Relaxed structures: SmBiO2Br2

In SmBiO2Br2, a fraction x of the Sm atoms was replaced by La. Every composition used one cell of 12 atoms with 2 of these sites, and the atoms and the lattice relaxed.

SmBiO2Br2 (P4mm), spin-polarized, relaxed in PBEsol (VASP):
{"group": "P4mm", "cell": {"a": 3.907, "c": 7.958}, "sites": [["Bi", "1a", 0, 0, 0.1497], ["Br", "1a", 0, 0, 0.6592], ["Br", "1b", 0.5, 0.5, 0.354], ["O", "2c", 0, 0.5, 0.9975], ["Sm", "1b", 0.5, 0.5, 0.842]]}

SmBiO2Br2 (P4mm), spin-polarized, relaxed in r2SCAN (VASP):
{"group": "P4mm", "cell": {"a": 3.935, "c": 8.219}, "sites": [["Bi", "1a", 0, 0, 0.1452], ["Br", "1a", 0, 0, 0.6651], ["Br", "1b", 0.5, 0.5, 0.3466], ["O", "2c", 0, 0.5, 0.9977], ["Sm", "1b", 0.5, 0.5, 0.8477]]}

LaBiO2Br2 (P4mm), relaxed in PBEsol (VASP):
{"group": "P4mm", "cell": {"a": 4.018, "c": 7.635}, "sites": [["Bi", "1a", 0, 0, 0.1543], ["Br", "1a", 0, 0, 0.6481], ["Br", "1b", 0.5, 0.5, 0.3618], ["La", "1b", 0.5, 0.5, 0.8341], ["O", "2c", 0, 0.5, 0.0008]]}
